Relaxed structures: Ga2Al2NP3

The amount of S in Ga2Al2NP3 was varied, by putting it in place of one P atom (site 1 of 3) in cells of 32 and 16 atoms. In each cell the atoms and the lattice relaxed.

S substituting for P (site 1 of 3) in Ga2Al2NP3 (Pm), 8.33% S, relaxed in PBE (VASP):
32
Lattice="7.5062 0 0 3.7531 4.3496 6.0838 0 -8.5325 6.0461" pbc="T T T"
P 3.744 0.014 2.306
P 7.515 0.014 2.306
Ga 5.63 -1.262 2.802
Ga 1.877 -1.27 2.943
P 1.877 -7.427 5.313
P 5.63 -7.45 5.288
P 3.771 -4.275 5.294
P 7.488 -4.275 5.294
S 5.63 -0.99 5.327
P 9.383 -0.989 5.299
P 3.755 2.133 5.318
P 7.504 2.133 5.318
Al 3.732 -2.124 6.072
Al 7.528 -2.124 6.072
Al 3.756 4.316 6.078
Al 7.504 4.316 6.078
Al 1.877 -5.269 6.338
Al 5.63 -5.305 6.342
Al 9.383 1.143 6.352
Al 5.63 1.203 6.383
N 1.877 -5.253 8.281
N 5.63 -5.261 8.285
N 5.63 1.165 8.302
N 9.383 1.172 8.298
P 3.768 -2.067 8.356
P 7.491 -2.067 8.356
Ga 3.758 -6.146 8.939
Ga 7.501 -6.146 8.939
Ga 5.63 -3.349 9.032
Ga 9.383 -3.334 9.006
Ga 3.759 0.273 8.964
Ga 7.5 0.273 8.964

S substituting for P (site 1 of 3) in Ga2Al2NP3 (Pm), 16.7% S, relaxed in PBE (VASP):
16
Lattice="-3.7572 -2.0742 6.0642 3.7572 -2.0742 6.0642 3.7572 6.4434 0.0378" pbc="T T T"
Al 3.715 6.387 0.068
Al 1.879 3.282 0.314
N 1.879 3.266 2.235
P 0.018 0.04 2.332
Ga 1.879 5.181 2.843
S -1.879 -1.002 5.346
P 1.879 -0.964 5.314
P 0.01 2.158 5.312
P 3.747 2.158 5.312
Al 3.8 4.312 6.133
Al 1.879 1.172 6.385
N 1.879 1.202 8.315
P -0.018 -2.034 8.396
Ga 0.021 0.349 8.942
Ga 3.736 0.349 8.942
Ga 1.879 3.096 9.053
